Magnetic moments of YNiAl4 (Cmcm)

The starting structure is Materials Project mp-3602.

VASP relaxed the atoms and the lattice in PBE, with PBE PAW potentials (Al, Ni_pv, Y_sv), a 520 eV cutoff, Gaussian smearing of 0.1 eV and 7×4×7 k-points along the computed cell's own vectors. The spins are collinear and spin–orbit coupling is left out, so no moment has an orbital part. An atom's moment is the part within a sphere round it, so the atoms' moments needn't add up to the cell's.

Computing times, on virtual CPUs of a shared server
Method | k-points | Work | Runs | Total CPU time
PBE (VASP) | 7×4×7 | 1 cell of 12 atoms, relaxed | 7 | 7.1 h
A total includes any relaxation, mostly from another method's geometry, and further runs for band edges, spin states, other properties or references, whose cells and meshes can differ.

The PBE formation energy is against the pure elements, each relaxed by the same method, and has no fitted corrections. In a test on known compounds, such values lay typically 0.05 eV per atom from measured enthalpies, and over 0.18 in one case of ten. It doesn't show whether the crystal is stable against other compounds.

The crystal is orthorhombic, Cmcm (No. 63), with a = 4.062 Å, b = 15.401 Å, c = 6.630 Å. These and the sites are of the conventional cell, and the computed one has 12 atoms.

Element | Site | Position | Spin moment in PBE (μB)
Al | 8f | 0, 0.1887, 0.0532 | 0.00
Al | 4a | 0, 0, 0 | 0.00
Al | 4c | 0, 0.5759, 1/4 | 0.00
Ni | 4c | 0, 0.7264, 1/4 | 0.00
Y | 4c | 0, 0.3822, 1/4 | 0.00

Net spin moment of the 12-atom cell: PBE gives 0.00 μB
Formation energy: PBE gives −0.557 eV/atom
Volume: PBE gives 17.28 Å³ per atom

In PBE the state given has no atom with a moment of 0.1 μB or more, and no gap or one of under 0.1 eV. Its spins started with sizes of 1.5 μB on Ni. The crystal was first relaxed from a start with parallel spins, and two other patterns of signs were then tried at that geometry. Both ended with much the same moments as the first. An order that wasn't tried may lie lower. The relaxation kept the symmetry of the atoms and their starting spins. Any distortions of under 0.02 Å were then averaged out.